Relaxed structures: CoAgAs4

Films of CoAgAs4 with (11-20) faces were cut to different thicknesses. Each has the bulk's composition, and bare surfaces. Indices refer to the conventional cell of the ordered crystal (R-3m). On the cubic axes of the simpler crystal in which Co and Ag aren't told apart, (11-20) is of the type {110}. The in-plane lattice was held at the bulk's, and all atoms relaxed.

The (11-20) surface of CoAgAs4 (R-3m), 4.2 Å film, relaxed in PBE (GPAW):
12
Lattice="7.657 0.0031 0 -2.3252 6.924 0 0 0 15.1084" pbc="T T F"
As 3.809 2.194 6.295
As 1.523 4.733 6.295
As 5.867 0.845 6.373
As -0.535 6.082 6.373
Ag -1.163 3.462 6.893
Co 3.829 0.002 7.233
Co 2.666 3.464 7.875
Ag 0 0 8.216
As 0.628 2.62 8.735
As 4.704 4.307 8.735
As 2.685 1.271 8.813
As 2.647 5.656 8.813

The (11-20) surface of CoAgAs4 (R-3m), 6.3 Å film, relaxed in PBE (GPAW):
18
Lattice="7.657 0.0031 0 -2.3252 6.924 0 0 0 17.2168" pbc="T T F"
As 5.939 0.832 6.372
As -0.607 6.095 6.372
As 3.918 2.37 6.485
As 1.414 4.557 6.485
Ag -1.163 3.462 6.564
Co 3.829 0.002 7.002
Ag 0 0 8.608
As 2.534 1.026 8.608
As 0.447 2.714 8.608
Co 2.666 3.464 8.608
As 4.885 4.213 8.608
As 2.798 5.901 8.608
Co 3.829 0.002 10.215
As 3.918 2.37 10.732
Ag -1.163 3.462 10.653
As 1.414 4.557 10.732
As 5.939 0.832 10.845
As -0.607 6.095 10.845

The (11-20) surface of CoAgAs4 (R-3m), 8.4 Å film, relaxed in PBE (GPAW):
24
Lattice="7.657 0.0031 0 -2.3252 6.924 0 0 0 19.3253" pbc="T T F"
As 5.879 0.849 6.258
As -0.548 6.078 6.258
As 3.84 2.392 6.53
Ag -1.163 3.462 6.544
As 1.491 4.535 6.53
Co 3.829 0.002 7.008
Ag 0 0 8.184
Co 2.666 3.464 8.56
As 2.564 0.95 8.715
As 0.38 2.708 8.659
As 4.952 4.219 8.659
As 2.768 5.977 8.715
As 3.931 2.515 10.61
As 1.401 4.412 10.61
As 6.115 0.757 10.666
As -0.783 6.17 10.666
Co 3.829 0.002 10.765
Ag -1.163 3.462 11.142
Co 2.666 3.464 12.318
Ag 0 0 12.781
As 2.654 1.073 12.796
As 2.678 5.854 12.796
As 0.615 2.616 13.067
As 4.717 4.311 13.067
